Computed properties of MnVC2 (P-6m2)

The starting structure is that of MoC (P-6m2), with Mo replaced by equal parts of V and Mn in one ordered arrangement.

Method
PBEsol: plane-wave DFT (VASP), gave the structure
MACE-MPA-0: machine-learned potential, relaxed for itself
rSCAN: meta-GGA DFT (Quantum ESPRESSO), at the PBEsol geometry
LDA: plane-wave DFT (GPAW), relaxed for itself

Computing times, on virtual CPUs of a shared server
Method | k-points | One run
PBEsol (VASP) | 16×16×7 | not given
LDA (GPAW) | 16×16×7 | 56 s on 2 CPUs
rSCAN (Quantum ESPRESSO) | 16×16×7 | not given
MACE-MPA-0 | n/a | under 1 s on 1 CPU
One run is the wall time to compute the 4-atom cell from scratch, at fixed geometry with those k-points, plus any analysis of its bands, orbitals and charges, which differs between methods.

The density of states is a broadened average over interpolated bands, and can be 20% or more from the value at the Fermi level itself. The properties listed below are for a state with no moment on Mn. The formation energy's elemental references include diamond-cubic C and antiferromagnetic fcc Mn. The Fermi velocity is from interpolated bands, which at times puts it 10 to 20% too low.

Properties
Property | PBEsol | MACE-MPA-0 | rSCAN | LDA
Formation energy (eV/atom) | −0.172 | −0.062 | n/a | −0.165
Volume per atom (Å³) | 8.24 | 8.67 | n/a | 8.07
Bulk modulus (GPa) | n/a | 285 | n/a | n/a
Density of states at E_F (states/eV per atom) | 0.34 | n/a | 0.27 | 0.33
Highest phonon at Γ (cm⁻¹) | 752 | 509 | n/a | n/a
Mean Fermi velocity (10⁵ m/s) | 2.4 | n/a | 2.5 | 2.4

It has no band gap in PBEsol, and the states at the Fermi level are mainly V d and Mn d. With 21×21×9 k-points in place of 16×16×7, PBEsol gives a mean Fermi velocity of 2.6 × 10⁵ m/s.

Stability
At 0 K, PBEsol finds no imaginary vibration at the zone centre.

Structure
The crystal is hexagonal (P-6m2). Its primitive cell in extended XYZ format, in Å:
4
Lattice="0 2.325 1.3423 0 -2.325 1.3423 5.2833 0 0" pbc="T T T"
C 1.232 -0.775 1.342
C 4.051 -0.775 1.342
V 2.642 0 0
Mn 0 0 0